Relaxed structures: Ti2GaN

Films of Ti2GaN with (10-10) faces were cut to different thicknesses. Each has the bulk's composition, and bare surfaces. The in-plane lattice was held at the bulk's, and all atoms relaxed.

The (10-10) surface of Ti2GaN (P63/mmc), 5.2 Å film, relaxed in r2SCAN:
16
Lattice="2.9972 0 0 0 13.2505 0 0 0 17.2972" pbc="T T F"
Ga 0 3.313 5.768
Ti 0 8.434 7.123
Ti 0 11.442 7.123
N 1.499 7.117 7.374
N 1.499 12.758 7.374
Ti 0 0.892 7.788
Ti 0 5.733 7.788
Ga 1.499 3.313 8.04
Ga 0 9.938 9.257
Ti 1.499 7.517 9.509
Ti 1.499 12.358 9.509
N 0 0.492 9.923
N 0 6.133 9.923
Ti 1.499 1.809 10.174
Ti 1.499 4.817 10.174
Ga 1.499 9.938 11.529

The (10-10) surface of Ti2GaN (P63/mmc), 5.2 Å film, relaxed in PBEsol:
16
Lattice="2.9772 0 0 0 13.1882 0 0 0 17.2972" pbc="T T F"
Ga 0 3.297 5.787
Ti 0 8.38 7.124
Ti 0 11.402 7.124
N 1.489 7.068 7.373
N 1.489 12.714 7.373
Ti 0 0.885 7.801
Ti 0 5.709 7.801
Ga 1.489 3.297 8.063
Ga 0 9.891 9.234
Ti 1.489 7.479 9.496
Ti 1.489 12.303 9.496
N 0 0.474 9.924
N 0 6.12 9.924
Ti 1.489 1.786 10.174
Ti 1.489 4.808 10.174
Ga 1.489 9.891 11.51

The (10-10) surface of Ti2GaN (P63/mmc), 7.7 Å film, relaxed in r2SCAN:
24
Lattice="2.9972 0 0 0 13.2505 0 0 0 19.8755" pbc="T T F"
Ga 0 3.313 6.463
Ti 0 8.269 6.789
Ti 0 11.606 6.789
N 1.499 6.999 7.272
N 1.499 12.877 7.272
Ti 0 0.888 7.969
Ti 0 5.737 7.969
Ga 0 9.938 8.738
Ga 1.499 3.313 8.773
Ti 1.499 7.817 9.26
Ti 1.499 12.059 9.26
N 0 0 9.938
N 0 6.625 9.938
Ti 1.499 1.192 10.615
Ti 1.499 5.433 10.615
Ga 0 3.313 11.137
Ga 1.499 9.938 11.103
Ti 0 7.513 11.907
Ti 0 12.362 11.907
N 1.499 0.373 12.603
N 1.499 6.252 12.603
Ti 0 1.644 13.087
Ti 0 4.981 13.087
Ga 0 9.938 13.412

The (10-10) surface of Ti2GaN (P63/mmc), 7.7 Å film, relaxed in PBEsol:
24
Lattice="2.9772 0 0 0 13.1882 0 0 0 19.8755" pbc="T T F"
Ga 0 3.297 6.495
Ti 0 8.175 6.791
Ti 0 11.607 6.791
N 1.489 6.917 7.273
N 1.489 12.866 7.273
Ti 0 0.892 8.004
Ti 0 5.702 8.004
Ga 0 9.891 8.7
Ga 1.489 3.297 8.815
Ti 1.489 7.772 9.236
Ti 1.489 12.01 9.236
N 0 0 9.938
N 0 6.594 9.938
Ti 1.489 1.178 10.64
Ti 1.489 5.416 10.64
Ga 1.489 9.891 11.06
Ga 0 3.297 11.175
Ti 0 7.487 11.871
Ti 0 12.296 11.871
N 1.489 0.323 12.603
N 1.489 6.271 12.603
Ti 0 1.581 13.084
Ti 0 5.013 13.084
Ga 0 9.891 13.38

The (10-10) surface of Ti2GaN (P63/mmc), 10.3 Å film, relaxed in r2SCAN:
32
Lattice="2.9972 0 0 0 13.2505 0 0 0 22.4538" pbc="T T F"
Ga 0 3.313 6.561
Ti 0 8.068 6.678
Ti 0 11.808 6.678
N 1.499 6.857 7.24
N 1.499 13.018 7.24
Ti 0 0.966 8.041
Ti 0 5.66 8.041
Ga 0 9.938 8.447
Ga 1.499 3.313 8.928
Ti 1.499 7.825 9.16
Ti 1.499 12.051 9.16
N 0 6.642 9.934
N 0 13.233 9.934
Ti 1.499 1.14 10.719
Ti 1.499 5.485 10.719
Ga 1.499 9.938 10.912
Ga 0 3.313 11.542
Ti 0 7.766 11.734
Ti 0 12.11 11.734
N 1.499 0.017 12.52
N 1.499 6.608 12.52
Ti 0 1.199 13.294
Ti 0 5.426 13.294
Ga 0 9.938 13.526
Ga 1.499 3.313 14.007
Ti 1.499 7.591 14.412
Ti 1.499 12.285 14.412
N 0 0.232 15.214
N 0 6.393 15.214
Ti 1.499 1.443 15.776
Ti 1.499 5.183 15.776
Ga 1.499 9.938 15.893

The (10-10) surface of Ti2GaN (P63/mmc), 10.3 Å film, relaxed in PBEsol:
32
Lattice="2.9772 0 0 0 13.1882 0 0 0 22.4538" pbc="T T F"
Ga 0 3.297 6.59
Ti 0 8.008 6.7
Ti 0 11.774 6.7
N 1.489 6.802 7.262
N 1.489 12.98 7.262
Ti 0 0.96 8.075
Ti 0 5.634 8.075
Ga 0 9.891 8.455
Ga 1.489 3.297 8.961
Ti 1.489 7.783 9.165
Ti 1.489 12 9.165
N 0 6.611 9.94
N 0 13.171 9.94
Ti 1.489 1.128 10.733
Ti 1.489 5.467 10.733
Ga 1.489 9.891 10.914
Ga 0 3.297 11.54
Ti 0 7.722 11.72
Ti 0 12.061 11.72
N 1.489 0.017 12.514
N 1.489 6.577 12.514
Ti 0 1.189 13.289
Ti 0 5.406 13.289
Ga 0 9.891 13.493
Ga 1.489 3.297 13.999
Ti 1.489 7.554 14.379
Ti 1.489 12.228 14.379
N 0 0.208 15.192
N 0 6.386 15.192
Ti 1.489 1.414 15.754
Ti 1.489 5.18 15.754
Ga 1.489 9.891 15.863

The (10-10) surface of Ti2GaN (P63/mmc), 12.9 Å film, relaxed in r2SCAN:
40
Lattice="2.9972 0 0 0 13.2505 0 0 0 25.0321" pbc="T T F"
Ga 0 3.313 6.556
Ti 0 8.034 6.66
Ti 0 11.842 6.66
N 1.499 6.822 7.228
N 1.499 13.054 7.228
Ti 0 0.985 8.045
Ti 0 5.641 8.045
Ga 0 9.938 8.387
Ga 1.499 3.313 8.942
Ti 1.499 7.803 9.132
Ti 1.499 12.073 9.132
N 0 0.006 9.917
N 0 6.62 9.917
Ti 1.499 1.15 10.747
Ti 1.499 5.475 10.747
Ga 1.499 9.938 10.854
Ga 0 3.313 11.598
Ti 0 7.776 11.688
Ti 0 12.099 11.688
N 1.499 0 12.516
N 1.499 6.625 12.516
Ti 0 1.151 13.344
Ti 0 5.474 13.344
Ga 0 9.938 13.434
Ga 1.499 3.313 14.178
Ti 1.499 7.776 14.285
Ti 1.499 12.1 14.285
N 0 6.631 15.115
N 0 13.245 15.115
Ti 1.499 1.178 15.9
Ti 1.499 5.447 15.9
Ga 1.499 9.938 16.09
Ga 0 3.313 16.645
Ti 0 7.61 16.987
Ti 0 12.266 16.987
N 1.499 0.197 17.804
N 1.499 6.429 17.804
Ti 0 1.408 18.373
Ti 0 5.217 18.373
Ga 0 9.938 18.476

The (10-10) surface of Ti2GaN (P63/mmc), 12.9 Å film, relaxed in PBEsol:
40
Lattice="2.9772 0 0 0 13.1882 0 0 0 25.0321" pbc="T T F"
Ga 0 3.297 6.595
Ti 0 7.979 6.691
Ti 0 11.803 6.691
N 1.489 6.773 7.257
N 1.489 13.01 7.257
Ti 0 0.977 8.084
Ti 0 5.617 8.084
Ga 0 9.891 8.413
Ga 1.489 3.297 8.983
Ti 1.489 7.762 9.148
Ti 1.489 12.02 9.148
N 0 0.003 9.934
N 0 6.591 9.934
Ti 1.489 1.137 10.764
Ti 1.489 5.457 10.764
Ga 1.489 9.891 10.863
Ga 0 3.297 11.601
Ti 0 7.735 11.689
Ti 0 12.048 11.689
N 1.489 0 12.516
N 1.489 6.594 12.516
Ti 0 1.141 13.343
Ti 0 5.454 13.343
Ga 0 9.891 13.431
Ga 1.489 3.297 14.169
Ti 1.489 7.731 14.268
Ti 1.489 12.052 14.268
N 0 6.597 15.098
N 0 13.185 15.098
Ti 1.489 1.168 15.884
Ti 1.489 5.426 15.884
Ga 1.489 9.891 16.049
Ga 0 3.297 16.619
Ti 0 7.571 16.948
Ti 0 12.211 16.948
N 1.489 0.179 17.775
N 1.489 6.416 17.775
Ti 0 1.385 18.341
Ti 0 5.209 18.341
Ga 0 9.891 18.437
